Relaxed structures: SbNbSe4

In SbNbSe4, every Sb atom was replaced by P, As or Bi. Each began in the structure of SbNbSe4, and the atoms and the lattice relaxed within its symmetry.

AsNbSe4 (Cmmm), held on the lattice of SbNbSe4, relaxed in PBE (VASP):
{"group": "Cmmm", "cell": {"a": 9.223, "b": 9.348, "c": 3.822}, "sites": [["As", "2c", 0, 0.5, 0.5], ["Nb", "2a", 0, 0, 0], ["Se", "4g", 0.2091, 0.5, 0], ["Se", "4j", 0, 0.1896, 0.5]]}
